Relaxed structures: VPt3

In VPt3, one Pt atom in 24 (site 2 of 2) was replaced by Fe, Cu or Ir. All runs used one cell of 32 atoms, in which the atoms and the lattice relaxed.

Fe substituting for Pt (site 2 of 2) in VPt3 (I4/mmm), 1 in 24, spin-polarized, relaxed in r2SCAN:
{"group": "P-4m2", "cell": {"a": 7.693, "c": 7.929}, "sites": [["Fe", "1b", 0.5, 0.5, 0], ["Pt", "1a", 0, 0, 0], ["Pt", "1c", 0.5, 0.5, 0.5], ["Pt", "1d", 0, 0, 0.5], ["Pt", "2g", 0, 0.5, 0.5015], ["Pt", "2g", 0, 0.5, 0.998], ["Pt", "4h", 0.2554, 0.2554, 0], ["Pt", "4i", 0.2502, 0.2502, 0.5], ["Pt", "4j", 0, 0.2489, 0.2488], ["Pt", "4k", 0.2613, 0.5, 0.7528], ["V", "4j", 0, 0.2513, 0.7521], ["V", "4k", 0.2418, 0.5, 0.256]]}

Fe substituting for Pt (site 2 of 2) in VPt3 (I4/mmm), 1 in 24, spin-polarized, relaxed in PBEsol (doubtful):
{"group": "P-4m2", "cell": {"a": 7.667, "c": 7.791}, "sites": [["Fe", "1b", 0.5, 0.5, 0], ["Pt", "1a", 0, 0, 0], ["Pt", "1c", 0.5, 0.5, 0.5], ["Pt", "1d", 0, 0, 0.5], ["Pt", "2g", 0, 0.5, 0.5028], ["Pt", "2g", 0, 0.5, 0.998], ["Pt", "4h", 0.2539, 0.2539, 0], ["Pt", "4i", 0.2503, 0.2503, 0.5], ["Pt", "4j", 0, 0.2484, 0.2489], ["Pt", "4k", 0.2598, 0.5, 0.7545], ["V", "4j", 0, 0.2502, 0.7508], ["V", "4k", 0.2483, 0.5, 0.25]]}

Fe substituting for Pt (site 2 of 2) in VPt3 (I4/mmm), 1 in 24, spin-polarized, relaxed in HSE06 (doubtful):
{"group": "P-4m2", "cell": {"a": 7.714, "c": 7.942}, "sites": [["Fe", "1b", 0.5, 0.5, 0], ["Pt", "1a", 0, 0, 0], ["Pt", "1c", 0.5, 0.5, 0.5], ["Pt", "1d", 0, 0, 0.5], ["Pt", "2g", 0, 0.5, 0.5028], ["Pt", "2g", 0, 0.5, 0.9962], ["Pt", "4h", 0.2575, 0.2575, 0], ["Pt", "4i", 0.2505, 0.2505, 0.5], ["Pt", "4j", 0, 0.2532, 0.2484], ["Pt", "4k", 0.2652, 0.5, 0.7517], ["V", "4j", 0, 0.2502, 0.753], ["V", "4k", 0.2385, 0.5, 0.2559]]}

Cu substituting for Pt (site 2 of 2) in VPt3 (I4/mmm), 1 in 24, spin-polarized, relaxed in r2SCAN:
{"group": "P-4m2", "cell": {"a": 7.698, "c": 7.903}, "sites": [["Cu", "1b", 0.5, 0.5, 0], ["Pt", "1a", 0, 0, 0], ["Pt", "1c", 0.5, 0.5, 0.5], ["Pt", "1d", 0, 0, 0.5], ["Pt", "2g", 0, 0.5, 0.4996], ["Pt", "2g", 0, 0.5, 0.9974], ["Pt", "4h", 0.2534, 0.2534, 0], ["Pt", "4i", 0.25, 0.25, 0.5], ["Pt", "4j", 0, 0.2498, 0.2488], ["Pt", "4k", 0.2585, 0.5, 0.7529], ["V", "4j", 0, 0.251, 0.7515], ["V", "4k", 0.2464, 0.5, 0.2528]]}

Cu substituting for Pt (site 2 of 2) in VPt3 (I4/mmm), 1 in 24, spin-polarized, relaxed in PBEsol:
{"group": "P-4m2", "cell": {"a": 7.655, "c": 7.82}, "sites": [["Cu", "1b", 0.5, 0.5, 0], ["Pt", "1a", 0, 0, 0], ["Pt", "1c", 0.5, 0.5, 0.5], ["Pt", "1d", 0, 0, 0.5], ["Pt", "2g", 0, 0.5, 0.4996], ["Pt", "2g", 0, 0.5, 0.9974], ["Pt", "4h", 0.2534, 0.2534, 0], ["Pt", "4i", 0.2501, 0.2501, 0.5], ["Pt", "4j", 0, 0.2487, 0.249], ["Pt", "4k", 0.2583, 0.5, 0.7527], ["V", "4j", 0, 0.251, 0.7517], ["V", "4k", 0.2465, 0.5, 0.2525]]}

Cu substituting for Pt (site 2 of 2) in VPt3 (I4/mmm), 1 in 24, spin-polarized, relaxed in HSE06:
{"group": "P-4m2", "cell": {"a": 7.742, "c": 7.865}, "sites": [["Cu", "1b", 0.5, 0.5, 0], ["Pt", "1a", 0, 0, 0], ["Pt", "1c", 0.5, 0.5, 0.5], ["Pt", "1d", 0, 0, 0.5], ["Pt", "2g", 0, 0.5, 0.0003], ["Pt", "2g", 0, 0.5, 0.4993], ["Pt", "4h", 0.2539, 0.2539, 0], ["Pt", "4i", 0.2507, 0.2507, 0.5], ["Pt", "4j", 0, 0.251, 0.2491], ["Pt", "4k", 0.2602, 0.5, 0.7524], ["V", "4j", 0, 0.2527, 0.7516], ["V", "4k", 0.2443, 0.5, 0.2508]]}

Ir substituting for Pt (site 2 of 2) in VPt3 (I4/mmm), 1 in 24, spin-polarized, relaxed in r2SCAN:
{"group": "P-4m2", "cell": {"a": 7.73, "c": 7.866}, "sites": [["Ir", "1b", 0.5, 0.5, 0], ["Pt", "1a", 0, 0, 0], ["Pt", "1c", 0.5, 0.5, 0.5], ["Pt", "1d", 0, 0, 0.5], ["Pt", "2g", 0, 0.5, 0.0009], ["Pt", "2g", 0, 0.5, 0.5018], ["Pt", "4h", 0.2511, 0.2511, 0], ["Pt", "4i", 0.2505, 0.2505, 0.5], ["Pt", "4j", 0, 0.2502, 0.2501], ["Pt", "4k", 0.2514, 0.5, 0.7514], ["V", "4j", 0, 0.2494, 0.7494], ["V", "4k", 0.2524, 0.5, 0.2466]]}

Ir substituting for Pt (site 2 of 2) in VPt3 (I4/mmm), 1 in 24, spin-polarized, relaxed in PBEsol:
{"group": "P-4m2", "cell": {"a": 7.69, "c": 7.776}, "sites": [["Ir", "1b", 0.5, 0.5, 0], ["Pt", "1a", 0, 0, 0], ["Pt", "1c", 0.5, 0.5, 0.5], ["Pt", "1d", 0, 0, 0.5], ["Pt", "2g", 0, 0.5, 0.0001], ["Pt", "2g", 0, 0.5, 0.502], ["Pt", "4h", 0.2506, 0.2506, 0], ["Pt", "4i", 0.2502, 0.2502, 0.5], ["Pt", "4j", 0, 0.2501, 0.2499], ["Pt", "4k", 0.2516, 0.5, 0.7513], ["V", "4j", 0, 0.2494, 0.7489], ["V", "4k", 0.2531, 0.5, 0.2458]]}
